Relaxed structures: MnAl

Biaxial strain was applied to MnAl in the (110) plane. Positive strain is tensile. The atoms and the rest of the lattice relaxed, so that the only stress is the imposed one.

MnAl (Pm-3m), spin-polarized, relaxed in optPBE-vdW (VASP):
{"group": "Pm-3m", "cell": {"a": 2.947}, "sites": [["Al", "1b", 0.5, 0.5, 0.5], ["Mn", "1a", 0, 0, 0]]}

MnAl (Pm-3m), -1.6% biaxial strain in the (110) plane, spin-polarized, relaxed in r2SCAN (our DFT code):
{"group": "Cmmm", "cell": {"a": 4.226, "b": 4.313, "c": 2.988}, "sites": [["Al", "2c", 0, 0.5, 0.5], ["Mn", "2a", 0, 0, 0]]}

MnAl (Pm-3m), -1.6% biaxial strain in the (110) plane, spin-polarized, relaxed in PBEsol (VASP):
{"group": "Cmmm", "cell": {"a": 4.055, "b": 4.174, "c": 2.868}, "sites": [["Al", "2c", 0, 0.5, 0.5], ["Mn", "2a", 0, 0, 0]]}

MnAl (Pm-3m), -1.6% biaxial strain in the (110) plane, spin-polarized, relaxed in LDA (our DFT code):
{"group": "Cmmm", "cell": {"a": 4.01, "b": 4.124, "c": 2.836}, "sites": [["Al", "2c", 0, 0.5, 0.5], ["Mn", "2a", 0, 0, 0]]}

MnAl (Pm-3m), -1.6% biaxial strain in the (110) plane, spin-polarized, relaxed in optPBE-vdW (VASP):
{"group": "Cmmm", "cell": {"a": 4.101, "b": 4.227, "c": 2.9}, "sites": [["Al", "2c", 0, 0.5, 0.5], ["Mn", "2a", 0, 0, 0]]}

MnAl (Pm-3m), -1.6% biaxial strain in the (110) plane, spin-polarized, relaxed in HSE06 (our DFT code):
{"group": "Cmmm", "cell": {"a": 4.316, "b": 4.409, "c": 3.052}, "sites": [["Al", "2c", 0, 0.5, 0.5], ["Mn", "2a", 0, 0, 0]]}

MnAl (Pm-3m), -0.8% biaxial strain in the (110) plane, spin-polarized, relaxed in r2SCAN (our DFT code):
{"group": "Cmmm", "cell": {"a": 4.26, "b": 4.305, "c": 3.012}, "sites": [["Al", "2c", 0, 0.5, 0.5], ["Mn", "2a", 0, 0, 0]]}

MnAl (Pm-3m), -0.8% biaxial strain in the (110) plane, spin-polarized, relaxed in PBEsol (VASP):
{"group": "Cmmm", "cell": {"a": 4.088, "b": 4.148, "c": 2.891}, "sites": [["Al", "2c", 0, 0.5, 0.5], ["Mn", "2a", 0, 0, 0]]}

MnAl (Pm-3m), -0.8% biaxial strain in the (110) plane, spin-polarized, relaxed in LDA (our DFT code):
{"group": "Cmmm", "cell": {"a": 4.043, "b": 4.1, "c": 2.859}, "sites": [["Al", "2c", 0, 0.5, 0.5], ["Mn", "2a", 0, 0, 0]]}

MnAl (Pm-3m), -0.8% biaxial strain in the (110) plane, spin-polarized, relaxed in optPBE-vdW (VASP):
{"group": "Cmmm", "cell": {"a": 4.134, "b": 4.198, "c": 2.923}, "sites": [["Al", "2c", 0, 0.5, 0.5], ["Mn", "2a", 0, 0, 0]]}

MnAl (Pm-3m), -0.8% biaxial strain in the (110) plane, spin-polarized, relaxed in HSE06 (our DFT code):
{"group": "Cmmm", "cell": {"a": 4.351, "b": 4.398, "c": 3.077}, "sites": [["Al", "2c", 0, 0.5, 0.5], ["Mn", "2a", 0, 0, 0]]}

MnAl (Pm-3m), +0.8% biaxial strain in the (110) plane, spin-polarized, relaxed in r2SCAN (our DFT code):
{"group": "Cmmm", "cell": {"a": 4.281, "b": 4.329, "c": 3.061}, "sites": [["Al", "2c", 0, 0.5, 0.5], ["Mn", "2a", 0, 0, 0]]}

MnAl (Pm-3m), +0.8% biaxial strain in the (110) plane, spin-polarized, relaxed in PBEsol (VASP):
{"group": "Cmmm", "cell": {"a": 4.093, "b": 4.154, "c": 2.937}, "sites": [["Al", "2c", 0, 0.5, 0.5], ["Mn", "2a", 0, 0, 0]]}

MnAl (Pm-3m), +0.8% biaxial strain in the (110) plane, spin-polarized, relaxed in LDA (our DFT code):
{"group": "Cmmm", "cell": {"a": 4.05, "b": 4.108, "c": 2.905}, "sites": [["Al", "2c", 0, 0.5, 0.5], ["Mn", "2a", 0, 0, 0]]}

MnAl (Pm-3m), +0.8% biaxial strain in the (110) plane, spin-polarized, relaxed in optPBE-vdW (VASP):
{"group": "Cmmm", "cell": {"a": 4.134, "b": 4.201, "c": 2.97}, "sites": [["Al", "2c", 0, 0.5, 0.5], ["Mn", "2a", 0, 0, 0]]}

MnAl (Pm-3m), +0.8% biaxial strain in the (110) plane, spin-polarized, relaxed in HSE06 (our DFT code):
{"group": "Cmmm", "cell": {"a": 4.375, "b": 4.421, "c": 3.126}, "sites": [["Al", "2c", 0, 0.5, 0.5], ["Mn", "2a", 0, 0, 0]]}

MnAl (Pm-3m), +1.6% biaxial strain in the (110) plane, spin-polarized, relaxed in r2SCAN (our DFT code):
{"group": "Cmmm", "cell": {"a": 4.267, "b": 4.363, "c": 3.085}, "sites": [["Al", "2c", 0, 0.5, 0.5], ["Mn", "2a", 0, 0, 0]]}

MnAl (Pm-3m), +1.6% biaxial strain in the (110) plane, spin-polarized, relaxed in PBEsol (VASP):
{"group": "Cmmm", "cell": {"a": 4.062, "b": 4.187, "c": 2.961}, "sites": [["Al", "2c", 0, 0.5, 0.5], ["Mn", "2a", 0, 0, 0]]}

MnAl (Pm-3m), +1.6% biaxial strain in the (110) plane, spin-polarized, relaxed in LDA (our DFT code):
{"group": "Cmmm", "cell": {"a": 4.023, "b": 4.14, "c": 2.928}, "sites": [["Al", "2c", 0, 0.5, 0.5], ["Mn", "2a", 0, 0, 0]]}

MnAl (Pm-3m), +1.6% biaxial strain in the (110) plane, spin-polarized, relaxed in optPBE-vdW (VASP):
{"group": "Cmmm", "cell": {"a": 4.097, "b": 4.234, "c": 2.994}, "sites": [["Al", "2c", 0, 0.5, 0.5], ["Mn", "2a", 0, 0, 0]]}

MnAl (Pm-3m), +1.6% biaxial strain in the (110) plane, spin-polarized, relaxed in HSE06 (our DFT code):
{"group": "Cmmm", "cell": {"a": 4.365, "b": 4.456, "c": 3.151}, "sites": [["Al", "2c", 0, 0.5, 0.5], ["Mn", "2a", 0, 0, 0]]}

MnAl (Pm-3m), +1.6% biaxial strain in the (110) plane, other dimensions held, spin-polarized, relaxed in r2SCAN (our DFT code):
{"group": "Cmmm", "cell": {"a": 4.294, "b": 4.363, "c": 3.085}, "sites": [["Al", "2c", 0, 0.5, 0.5], ["Mn", "2a", 0, 0, 0]]}

MnAl (Pm-3m), +1.6% biaxial strain in the (110) plane, other dimensions held, spin-polarized, relaxed in PBEsol (VASP):
{"group": "Cmmm", "cell": {"a": 4.121, "b": 4.187, "c": 2.961}, "sites": [["Al", "2c", 0, 0.5, 0.5], ["Mn", "2a", 0, 0, 0]]}

MnAl (Pm-3m), +1.6% biaxial strain in the (110) plane, other dimensions held, spin-polarized, relaxed in LDA (our DFT code):
{"group": "Cmmm", "cell": {"a": 4.075, "b": 4.14, "c": 2.928}, "sites": [["Al", "2c", 0, 0.5, 0.5], ["Mn", "2a", 0, 0, 0]]}

MnAl (Pm-3m), +1.6% biaxial strain in the (110) plane, other dimensions held, spin-polarized, relaxed in optPBE-vdW (VASP):
{"group": "Cmmm", "cell": {"a": 4.167, "b": 4.234, "c": 2.994}, "sites": [["Al", "2c", 0, 0.5, 0.5], ["Mn", "2a", 0, 0, 0]]}

MnAl (Pm-3m), +1.6% biaxial strain in the (110) plane, other dimensions held, spin-polarized, relaxed in HSE06 (our DFT code):
{"group": "Cmmm", "cell": {"a": 4.386, "b": 4.456, "c": 3.151}, "sites": [["Al", "2c", 0, 0.5, 0.5], ["Mn", "2a", 0, 0, 0]]}
